Relaxed structures: Pb3Sn3S4Se2

One point defect at a time was put into Pb3Sn3S4Se2: Sn-on-Pb antisite (site 1 of 2); S-on-Pb antisite (site 2 of 2). The perfect cell has 36 atoms. Its lattice was held, and the atoms relaxed.

Pb3Sn3S4Se2 (P-1), relaxed in r2SCAN:
{"group": "P-1", "cell": {"a": 4.215, "b": 8.444, "c": 9.438, "alpha": 103.01, "beta": 102.9, "gamma": 90.0}, "sites": [["Pb", "1c", 0, 0.5, 0], ["Pb", "2i", 0.3344, 0.1611, 0.6686], ["S", "2i", 0.1631, 0.0914, 0.3259], ["S", "2i", 0.4991, 0.2438, 0.9985], ["Se", "2i", 0.1696, 0.5837, 0.3394], ["Sn", "1a", 0, 0, 0], ["Sn", "2i", 0.3359, 0.6779, 0.6729]]}

Pb3Sn3S4Se2 (P-1), relaxed in PBEsol:
{"group": "P-1", "cell": {"a": 4.161, "b": 8.33, "c": 9.317, "alpha": 103.05, "beta": 102.9, "gamma": 90.0}, "sites": [["Pb", "1c", 0, 0.5, 0], ["Pb", "2i", 0.3338, 0.1594, 0.6672], ["S", "2i", 0.1635, 0.0895, 0.3265], ["S", "2i", 0.4993, 0.2436, 0.9993], ["Se", "2i", 0.1697, 0.5815, 0.3399], ["Sn", "1a", 0, 0, 0], ["Sn", "2i", 0.337, 0.6768, 0.6745]]}

A neutral Sn-on-Pb antisite (site 1 of 2) in Pb3Sn3S4Se2 (P-1), 36-atom cell, relaxed in r2SCAN (doubtful: the cells may differ in a second way, such as a distortion that only some of them made, so their differences needn't come from the stated change):
36
Lattice="1.9474 -4.215 -8.2166 9.1996 2.1075 -0.0035 -1.9474 -8.43 8.2166" pbc="T T T"
S 4.651 -4.234 -7.475
Se 7.194 -2.191 -4.873
Pb 1 -8.376 -4.092
Pb 1.004 -4.152 -4.102
Se 3.894 -4.232 -3.426
Sn 6.894 -8.326 -2.669
Sn 6.88 -4.152 -2.633
Sn 6.869 0.003 -2.609
S 9.628 -4.308 -1.991
S 9.632 -0.119 -1.988
Pb 3.435 -10.528 -1.325
Pb 3.448 -6.288 -1.33
Pb 3.452 -2.068 -1.319
S 6.3 -6.348 -0.783
S 6.324 -2.131 -0.799
Sn 0.077 -12.528 0.049
Sn 0.085 -8.297 0.023
Sn 0.078 -4.086 0
S 2.76 -8.451 0.737
S 2.767 -4.226 0.743
Pb 5.896 -8.405 1.309
Pb 5.894 -4.198 1.323
Sn 5.954 0.06 1.294
S 8.582 -0.038 1.944
S 8.665 -8.538 2.014
S 8.656 -4.324 2.026
Sn 2.446 -10.482 2.651
Sn 2.446 -6.256 2.662
Sn 2.451 -2.046 2.678
Se 5.225 -6.362 3.371
Se 5.2 -2.2 3.464
Pb -0.951 -8.361 4.113
Se 1.943 -8.458 4.783
Se 1.922 -4.242 4.786
S 7.671 -4.253 6.153
S 4.301 -6.531 7.556

A neutral Sn-on-Pb antisite (site 1 of 2) in Pb3Sn3S4Se2 (P-1), 36-atom cell, relaxed in PBEsol:
36
Lattice="1.9243 -4.161 -8.1048 9.0815 2.0805 -0.0054 -1.9243 -8.322 8.1048" pbc="T T T"
S 4.727 -4.167 -7.375
Se 7.122 -2.118 -4.75
Se 7.099 -6.215 -4.732
Pb 0.962 -8.319 -4.053
Pb 0.963 -4.158 -4.053
Se 3.888 -4.162 -3.392
Sn 6.756 -8.317 -2.628
Sn 6.749 -4.151 -2.615
Sn 6.757 -0.011 -2.627
S 9.542 -8.322 -1.984
S 9.546 -4.162 -1.983
S 0.471 -2.08 -1.973
Pb 3.35 -10.411 -1.289
Pb 3.333 -6.242 -1.291
Pb 3.341 -2.073 -1.284
S 6.281 -6.247 -0.735
S 6.279 -2.039 -0.693
Sn 0.007 -8.322 0
Sn 0.001 -4.154 0.002
Sn 0.02 0.002 0.002
S 2.788 -8.324 0.72
S 2.789 -4.154 0.728
Pb 5.761 -8.329 1.285
Pb 5.757 -4.153 1.291
Sn 5.797 0.011 1.284
S 8.523 -0.002 1.949
S 8.6 -8.328 1.968
S 8.598 -4.163 1.972
Sn 2.347 -10.408 2.615
Sn 2.34 -6.238 2.62
Sn 2.347 -2.068 2.619
Se 5.187 -6.238 3.386
Pb -0.956 -8.32 4.048
Se 1.967 -8.327 4.708
Se 1.959 -4.164 4.713
S 4.351 -6.291 7.404

A neutral S-on-Pb antisite (site 2 of 2) in Pb3Sn3S4Se2 (P-1), 36-atom cell, relaxed in r2SCAN:
36
Lattice="1.9474 -4.215 -8.2166 9.1996 2.1075 -0.0035 -1.9474 -8.43 8.2166" pbc="T T T"
Se 7.223 -2.029 -4.988
Se 4.432 -4.22 -3.531
Se 3.856 -8.415 -3.381
S 2.165 -4.271 -3.293
Sn 6.725 -8.402 -2.651
Sn 7.08 -4.201 -2.48
S 9.613 -4.788 -1.868
S 9.481 0.523 -1.906
S 9.511 -8.354 -1.558
Pb 3.127 -6.175 -1.469
Pb 3.046 -2.21 -1.495
S 6.617 -6.241 -0.822
S 6.477 -2.235 -0.748
Sn 9.067 -2.08 0.017
Sn 0.025 -12.563 0.115
Sn 9.129 -6.391 0.067
S 2.489 -8.383 0.675
S 2.764 -0.119 0.67
S 2.892 -4.216 0.779
Pb 5.766 -8.368 1.342
Pb 5.696 -4.202 1.302
Pb 5.815 0.007 1.329
S 8.749 -4.309 1.666
S 8.471 -7.939 1.965
S 8.598 -0.408 1.974
Sn 2.302 -6.325 2.582
Sn 2.387 -2.13 2.565
Sn 2.533 -10.53 2.701
Se 5.214 -2.169 3.336
Se 5.152 -6.36 3.429
Pb 8.204 -2.209 4.018
Pb 8.144 -6.182 4.091
Se 1.875 -8.464 4.749
Sn 4.86 -8.305 5.576
Pb 1.439 -6.343 6.865
S 4.272 -6.335 7.383

A neutral S-on-Pb antisite (site 2 of 2) in Pb3Sn3S4Se2 (P-1), 36-atom cell, relaxed in PBEsol:
36
Lattice="1.9243 -4.161 -8.1048 9.0815 2.0805 -0.0054 -1.9243 -8.322 8.1048" pbc="T T T"
Se 7.117 -2.022 -4.808
Se 4.333 -4.192 -3.505
S 2.081 -4.248 -3.168
Sn 6.666 -8.313 -2.635
Sn 6.69 0.029 -2.634
Sn 6.982 -4.157 -2.491
S 9.503 -4.633 -1.818
S 9.354 0.332 -1.838
S 9.415 -8.238 -1.743
Pb 3.175 -6.128 -1.391
Pb 3.099 -2.174 -1.431
Pb 3.279 -10.418 -1.313
S 6.449 -6.184 -0.753
S 6.348 -2.108 -0.771
Sn 9.022 -1.962 -0.059
Sn 9.005 -10.373 0.066
Sn 8.996 -6.317 0.052
S 2.765 -0.072 0.647
S 2.534 -8.306 0.655
S 2.829 -4.148 0.73
Pb 5.683 -8.3 1.308
Pb 5.68 -4.128 1.285
Pb 5.706 0.006 1.291
S 8.601 -4.263 1.791
S 8.418 -7.97 1.92
S 8.554 -0.226 1.879
Sn 2.284 -2.116 2.529
Sn 2.437 -10.393 2.622
Sn 2.263 -6.236 2.589
Se 5.111 -6.225 3.378
Se 5.149 -2.09 3.351
Pb 8.043 -6.167 4.023
Pb 8.086 -2.125 3.959
Se 1.886 -8.331 4.673
Se 1.894 -4.147 4.705
S 4.258 -6.225 7.359
